Relaxed structures: MoSeTe

In a sheet of MoSeTe, every Mo atom was replaced by Ti, Sn, W or Re. Each began in the structure of MoSeTe, and the atoms and the in-plane lattice relaxed within its symmetry.

A sheet of MoSeTe, relaxed in LDA (VASP):
3
Lattice="3.3606 0 0 -1.6803 2.9104 0 0 0 16.4879" pbc="T T F"
Se 0 1.94 6.512
Mo 1.68 0.97 8.117
Te 0 1.94 9.975

A sheet of MoSeTe, relaxed in PBEsol (CP2K):
3
Lattice="3.4153 0 0 -1.7076 2.9577 0 0 0 16.4879" pbc="T T F"
Se 0 1.972 6.5
Mo 1.708 0.986 8.113
Te 0 1.972 9.991

A sheet of TiSeTe, relaxed in LDA (VASP):
3
Lattice="3.5041 0 0 -1.7521 3.0347 0 0 0 16.4387" pbc="T T F"
Se 0 2.023 6.564
Ti 1.752 1.012 8.03
Te 0 2.023 9.941

A sheet of TiSeTe, relaxed in PBE (GPAW):
3
Lattice="3.608 0 0 -1.804 3.1246 0 0 0 16.4387" pbc="T T F"
Se 0 2.083 6.552
Ti 1.804 1.042 8.033
Te 0 2.083 9.951

A sheet of TiSeTe, relaxed in PBEsol (CP2K):
3
Lattice="3.5715 0 0 -1.7857 3.093 0 0 0 16.4387" pbc="T T F"
Se 0 2.062 6.55
Ti 1.786 1.031 8.03
Te 0 2.062 9.955

A sheet of SnSeTe, unstable to distortion according to a learned potential, relaxed in LDA (VASP):
3
Lattice="3.631 0 0 -1.8155 3.1445 0 0 0 16.5519" pbc="T T F"
Se 0 2.096 6.334
Sn 1.816 1.048 8.003
Te 0 2.096 10.364

A sheet of SnSeTe, unstable to distortion according to a learned potential, relaxed in PBEsol (CP2K):
3
Lattice="3.732 0 0 -1.866 3.232 0 0 0 16.5519" pbc="T T F"
Se 0 2.155 6.301
Sn 1.866 1.077 7.989
Te 0 2.155 10.41

A sheet of WSeTe, relaxed in LDA (VASP):
3
Lattice="3.3649 0 0 -1.6825 2.9141 0 0 0 16.5119" pbc="T T F"
Se 0 1.943 6.515
W 1.682 0.971 8.131
Te 0 1.943 9.996

A sheet of WSeTe, relaxed in PBEsol (CP2K):
3
Lattice="3.4156 0 0 -1.7078 2.958 0 0 0 16.5119" pbc="T T F"
Se 0 1.972 6.506
W 1.708 0.986 8.126
Te 0 1.972 10.011

A sheet of ReSeTe, unstable to distortion according to a learned potential, relaxed in LDA (VASP) (doubtful):
3
Lattice="3.5082 0 0 -1.7541 3.0382 0 0 0 16.472" pbc="T T F"
Se 0 2.025 6.644
Re 1.754 1.013 8.108
Te 0 2.025 9.832

A sheet of ReSeTe, unstable to distortion according to a learned potential, relaxed in PBEsol (CP2K):
3
Lattice="3.5259 0 0 -1.763 3.0536 0 0 0 16.472" pbc="T T F"
Se 0 2.036 6.613
Re 1.763 1.018 8.093
Te 0 2.036 9.878

A sheet of SnSeTe, held on the lattice of MoSeTe, relaxed in LDA (VASP):
3
Lattice="3.3607 0 0 -1.6803 2.9104 0 0 0 16.4879" pbc="T T F"
Se 0 1.94 5.906
Sn 1.68 0.97 7.82
Te 0 1.94 10.878

A sheet of SnSeTe, held on the lattice of MoSeTe, relaxed in PBEsol (CP2K):
3
Lattice="3.4155 0 0 -1.7078 2.9579 0 0 0 16.4879" pbc="T T F"
Se 0 1.972 5.845
Sn 1.708 0.986 7.835
Te 0 1.972 10.924
